Relaxed structures: Ga2PAs

A uniaxial stress strained Ga2PAs along [0001]. Positive strain is tensile. The atoms and the rest of the lattice relaxed, so that the only stress is the imposed one.

Ga2PAs (P3m1), -0.8% uniaxial strain along [0001], relaxed in LDA (VASP):
{"group": "P3m1", "cell": {"a": 3.882, "c": 19.043}, "sites": [["As", "1a", 0, 0, 0.3752], ["As", "1b", "1/3", "2/3", 0.2041], ["As", "1b", "1/3", "2/3", 0.5464], ["Ga", "1a", 0, 0, 0.1596], ["Ga", "1a", 0, 0, 0.5022], ["Ga", "1a", 0, 0, 0.8356], ["Ga", "1b", "1/3", "2/3", 0.3311], ["Ga", "1b", "1/3", "2/3", 0.6736], ["Ga", "1b", "1/3", "2/3", 0.9978], ["P", "1a", 0, 0, 0.037], ["P", "1a", 0, 0, 0.7126], ["P", "1b", "1/3", "2/3", 0.8749]]}

Ga2PAs (P3m1), +0.8% uniaxial strain along [0001], relaxed in LDA (VASP):
{"group": "P3m1", "cell": {"a": 3.871, "c": 19.35}, "sites": [["As", "1a", 0, 0, 0.3756], ["As", "1b", "1/3", "2/3", 0.2045], ["As", "1b", "1/3", "2/3", 0.5468], ["Ga", "1a", 0, 0, 0.1591], ["Ga", "1a", 0, 0, 0.5018], ["Ga", "1a", 0, 0, 0.8352], ["Ga", "1b", "1/3", "2/3", 0.3306], ["Ga", "1b", "1/3", "2/3", 0.6733], ["Ga", "1b", "1/3", "2/3", 0.9974], ["P", "1a", 0, 0, 0.0375], ["P", "1a", 0, 0, 0.7131], ["P", "1b", "1/3", "2/3", 0.8753]]}

Ga2PAs (P3m1), +1.6% uniaxial strain along [0001], relaxed in LDA (VASP):
{"group": "P3m1", "cell": {"a": 3.867, "c": 19.503}, "sites": [["As", "1a", 0, 0, 0.3757], ["As", "1b", "1/3", "2/3", 0.2046], ["As", "1b", "1/3", "2/3", 0.547], ["Ga", "1a", 0, 0, 0.1589], ["Ga", "1a", 0, 0, 0.5016], ["Ga", "1a", 0, 0, 0.835], ["Ga", "1b", "1/3", "2/3", 0.3303], ["Ga", "1b", "1/3", "2/3", 0.6731], ["Ga", "1b", "1/3", "2/3", 0.9971], ["P", "1a", 0, 0, 0.0376], ["P", "1a", 0, 0, 0.7134], ["P", "1b", "1/3", "2/3", 0.8755]]}

Ga2PAs (P3m1), +1.6% uniaxial strain along [0001], other dimensions held, relaxed in LDA (VASP):
{"group": "P3m1", "cell": {"a": 3.876, "c": 19.503}, "sites": [["As", "1a", 0, 0, 0.3757], ["As", "1b", "1/3", "2/3", 0.2045], ["As", "1b", "1/3", "2/3", 0.5469], ["Ga", "1a", 0, 0, 0.159], ["Ga", "1a", 0, 0, 0.5017], ["Ga", "1a", 0, 0, 0.8351], ["Ga", "1b", "1/3", "2/3", 0.3304], ["Ga", "1b", "1/3", "2/3", 0.6732], ["Ga", "1b", "1/3", "2/3", 0.9972], ["P", "1a", 0, 0, 0.0376], ["P", "1a", 0, 0, 0.7133], ["P", "1b", "1/3", "2/3", 0.8755]]}
